Relaxed structures: LiSmS2

The Li and Sm atoms of LiSmS2 were arranged in different patterns on the sites that they share. All patterns used one cell of 16 atoms with 8 of these sites, and the atoms and the lattice relaxed.

LiSmS2 (R-3m), spin-polarized, relaxed in r2SCAN (VASP):
{"group": "R-3m", "cell": {"a": 4.034, "c": 18.179}, "sites": [["Li", "3a", 0, 0, 0], ["S", "6c", 0, 0, 0.2512], ["Sm", "3b", 0, 0, 0.5]]}

LiSmS2 (P4/mmm), spin-polarized, relaxed in PBEsol (our DFT code):
{"group": "P4/mmm", "cell": {"a": 3.942, "c": 5.356}, "sites": [["Li", "1c", 0.5, 0.5, 0], ["S", "1a", 0, 0, 0], ["S", "1d", 0.5, 0.5, 0.5], ["Sm", "1b", 0, 0, 0.5]]}
